Relaxed structures: FePt3Ni3

Films of FePt3Ni3 with (11-20) faces were cut to different thicknesses. Each has the bulk's composition, and bare surfaces. The in-plane lattice was held at the bulk's, and all atoms relaxed.

The (11-20) surface of FePt3Ni3 (R3m), 4.0 Å film, spin-polarized, relaxed in r2SCAN:
21
Lattice="14.9489 0.002 0 -0.4795 4.6094 0 0 0 15.6553" pbc="T T F"
Pt 6.223 3.029 6.521
Pt 12.453 3.569 6.526
Pt 3.667 4.309 6.527
Fe 10.597 0.267 6.659
Ni 1.917 0.961 6.706
Ni 8.505 1.722 6.692
Ni -0.174 2.25 6.701
Pt 6.433 0.728 7.828
Pt 12.678 1.251 7.828
Pt 3.95 2.01 7.828
Fe 10.405 2.606 7.828
Ni 1.672 3.256 7.828
Ni 8.193 4.102 7.828
Ni -0.444 4.554 7.828
Ni 1.917 0.961 8.949
Fe 10.597 0.267 8.997
Ni 8.505 1.722 8.963
Ni -0.174 2.25 8.954
Pt 6.223 3.029 9.134
Pt 12.453 3.569 9.13
Pt 3.667 4.309 9.128

The (11-20) surface of FePt3Ni3 (R3m), 4.0 Å film, spin-polarized, relaxed in PBEsol:
21
Lattice="14.816 0 0 -0.4759 4.5744 0 0 0 15.6553" pbc="T T F"
Pt 6.131 2.988 6.499
Pt 12.328 3.544 6.514
Pt 3.665 4.264 6.502
Fe 10.509 0.287 6.672
Ni 1.917 0.946 6.708
Ni 8.401 1.703 6.696
Ni -0.16 2.257 6.707
Pt 6.361 0.699 7.828
Pt 12.573 1.25 7.828
Pt 3.934 1.984 7.828
Fe 10.298 2.603 7.828
Ni 1.689 3.258 7.828
Ni 8.124 4.014 7.828
Ni -0.451 4.53 7.828
Ni 1.917 0.946 8.947
Ni -0.16 2.257 8.948
Fe 10.509 0.287 8.983
Ni 8.401 1.703 8.959
Pt 12.328 3.544 9.142
Pt 6.131 2.988 9.156
Pt 3.665 4.264 9.153

The (11-20) surface of FePt3Ni3 (R3m), 5.3 Å film, spin-polarized, relaxed in r2SCAN:
28
Lattice="14.9489 0.002 0 -0.4795 4.6094 0 0 0 16.9829" pbc="T T F"
Pt 6.234 2.945 6.453
Pt 12.431 3.655 6.496
Pt 3.671 4.292 6.471
Fe 10.586 0.299 6.692
Ni 1.917 0.956 6.717
Ni 8.522 1.655 6.846
Ni -0.15 2.307 6.784
Pt 6.414 0.63 7.739
Pt 12.676 1.348 7.726
Pt 3.937 1.988 7.721
Ni 8.174 3.969 7.731
Ni 1.72 3.287 7.819
Ni -0.443 4.579 7.761
Fe 10.408 2.673 7.855
Fe 10.648 0.368 9.128
Ni 1.959 0.982 9.164
Ni -0.204 2.274 9.222
Pt 6.175 2.935 9.243
Ni 8.414 1.664 9.252
Pt 12.436 3.652 9.257
Pt 3.697 4.293 9.261
Ni 8.282 3.959 10.137
Ni 0.09 0.002 10.199
Fe 10.347 2.604 10.291
Ni 1.677 3.261 10.265
Pt 6.474 0.64 10.53
Pt 12.671 1.35 10.487
Pt 3.911 1.987 10.512

The (11-20) surface of FePt3Ni3 (R3m), 5.3 Å film, spin-polarized, relaxed in PBEsol:
28
Lattice="14.816 0 0 -0.4759 4.5744 0 0 0 16.9829" pbc="T T F"
Pt 6.165 2.953 6.478
Pt 12.302 3.57 6.514
Pt 3.648 4.284 6.489
Fe 10.496 0.292 6.704
Ni 1.899 0.961 6.788
Ni 8.432 1.666 6.811
Ni -0.165 2.271 6.809
Pt 6.363 0.655 7.743
Pt 12.566 1.277 7.733
Pt 3.929 2.008 7.733
Fe 10.297 2.617 7.832
Ni 1.69 3.285 7.812
Ni 8.141 3.945 7.755
Ni -0.436 4.524 7.791
Fe 10.535 0.33 9.151
Ni 1.928 0.998 9.171
Ni 8.379 1.658 9.228
Ni -0.198 2.237 9.192
Pt 6.126 2.942 9.24
Pt 12.328 3.564 9.25
Pt 3.691 4.295 9.25
Ni 1.661 3.248 10.195
Ni 8.194 3.953 10.172
Ni -0.403 4.558 10.174
Fe 10.258 2.579 10.279
Pt 6.403 0.666 10.505
Pt 12.54 1.283 10.469
Pt 3.886 1.997 10.494

The (11-20) surface of FePt3Ni3 (R3m), 6.6 Å film, spin-polarized, relaxed in r2SCAN:
35
Lattice="14.9489 0.002 0 -0.4795 4.6094 0 0 0 18.3106" pbc="T T F"
Pt 6.23 2.982 6.488
Pt 12.434 3.609 6.499
Pt 3.654 4.269 6.484
Fe 10.588 0.288 6.657
Ni 1.889 0.924 6.701
Ni 8.501 1.713 6.784
Ni -0.162 2.28 6.789
Pt 6.434 0.679 7.711
Pt 12.666 1.296 7.729
Pt 3.927 1.965 7.699
Fe 10.388 2.635 7.806
Ni 1.688 3.275 7.848
Ni 8.243 4.044 7.819
Ni -0.435 4.604 7.848
Fe 10.62 0.346 9.155
Ni 1.946 1 9.155
Ni 8.499 1.669 9.155
Ni -0.16 2.287 9.155
Pt 6.226 2.993 9.155
Pt 12.46 3.606 9.155
Pt 3.683 4.272 9.155
Fe 10.388 2.635 10.505
Ni 1.688 3.275 10.462
Ni 8.243 4.044 10.492
Ni -0.435 4.604 10.462
Pt 6.434 0.679 10.6
Pt 12.666 1.296 10.582
Pt 3.927 1.965 10.611
Ni 8.501 1.713 11.526
Ni -0.162 2.28 11.522
Ni 1.889 0.924 11.609
Fe 10.588 0.288 11.654
Pt 6.23 2.982 11.822
Pt 12.434 3.609 11.812
Pt 3.654 4.269 11.827
